Relaxed structures: PdSe

In PdSe, one Pd atom in 16 (site 3 of 3) was replaced by Cu or Sb. All runs used one cell of 32 atoms, in which the atoms and the lattice relaxed.

Cu substituting for Pd (site 3 of 3) in PdSe (P42/m), 1 in 16, relaxed in PBE (VASP):
{"group": "I-4", "cell": {"a": 9.648, "c": 14.054}, "sites": [["Cu", "2a", 0, 0, 0], ["Pd", "2b", 0, 0, 0.5], ["Pd", "4e", 0, 0, 0.2533], ["Pd", "8g", 0.1032, 0.365, 0.875], ["Pd", "8g", 0.1055, 0.3661, 0.3753], ["Pd", "8g", 0.2478, 0.25, 0.1248], ["Se", "8g", 0.0562, 0.7488, 0.2616], ["Se", "8g", 0.0562, 0.7518, 0.989], ["Se", "8g", 0.0563, 0.7483, 0.4892], ["Se", "8g", 0.0572, 0.7494, 0.7604]]}

Sb substituting for Pd (site 3 of 3) in PdSe (P42/m), 1 in 16, relaxed in PBE (VASP):
32
Lattice="-6.9269 6.9014 0 -6.9148 -6.8893 0 6.9208 -0.006 7.044" pbc="T T T"
Pd -6.948 -3.438 0.036
Pd -10.174 -1.773 0.025
Pd -3.695 1.795 0.025
Pd -6.921 3.46 0.036
Pd -3.204 -1.808 0.06
Pd -10.665 1.83 0.06
Se -8.265 -2.095 1.633
Se -5.604 2.117 1.633
Se -5.601 -4.715 1.661
Se -1.341 -2.164 1.661
Pd -6.934 0.011 1.823
Se -4.784 -1.294 1.932
Pd -0.014 0.005 1.867
Se -9.085 1.316 1.932
Se -2.174 1.369 1.931
Se -4.78 5.542 1.931
Pd -3.499 0.058 3.546
Pd -1.867 3.28 3.54
Pd -5.087 3.631 3.54
Pd -3.455 6.854 3.546
Pd -1.874 -3.724 3.553
Pd -5.068 -3.155 3.553
Sb -0.014 0.005 4.558
Se -2.145 -5.603 5.166
Se 2.264 -1.447 5.164
Se -4.797 -1.276 5.166
Se -2.291 1.456 5.164
Pd -6.934 0.011 5.311
Se -1.435 -2.245 5.459
Se -5.625 2.13 5.478
Se 1.408 2.255 5.459
Se -1.329 4.782 5.478
